Relaxed structures: MgCdZn4O6

In MgCdZn4O6, every Zn atom was replaced by Co or Sn. Each began in the structure of MgCdZn4O6, and the atoms and the lattice relaxed within its symmetry.

MgCdSn4O6 (P3m1), held on the lattice of MgCdZn4O6, relaxed in PBE (VASP):
{"group": "P3m1", "cell": {"a": 3.335, "c": 16.278}, "sites": [["Cd", "1c", "2/3", "1/3", 0.1799], ["Mg", "1a", 0, 0, 0.6726], ["O", "1a", 0, 0, 0.2262], ["O", "1a", 0, 0, 0.5583], ["O", "1a", 0, 0, 0.8858], ["O", "1c", "2/3", "1/3", 0.051], ["O", "1c", "2/3", "1/3", 0.3195], ["O", "1c", "2/3", "1/3", 0.6694], ["Sn", "1a", 0, 0, 0.0061], ["Sn", "1a", 0, 0, 0.3586], ["Sn", "1c", "2/3", "1/3", 0.504], ["Sn", "1c", "2/3", "1/3", 0.8081]]}
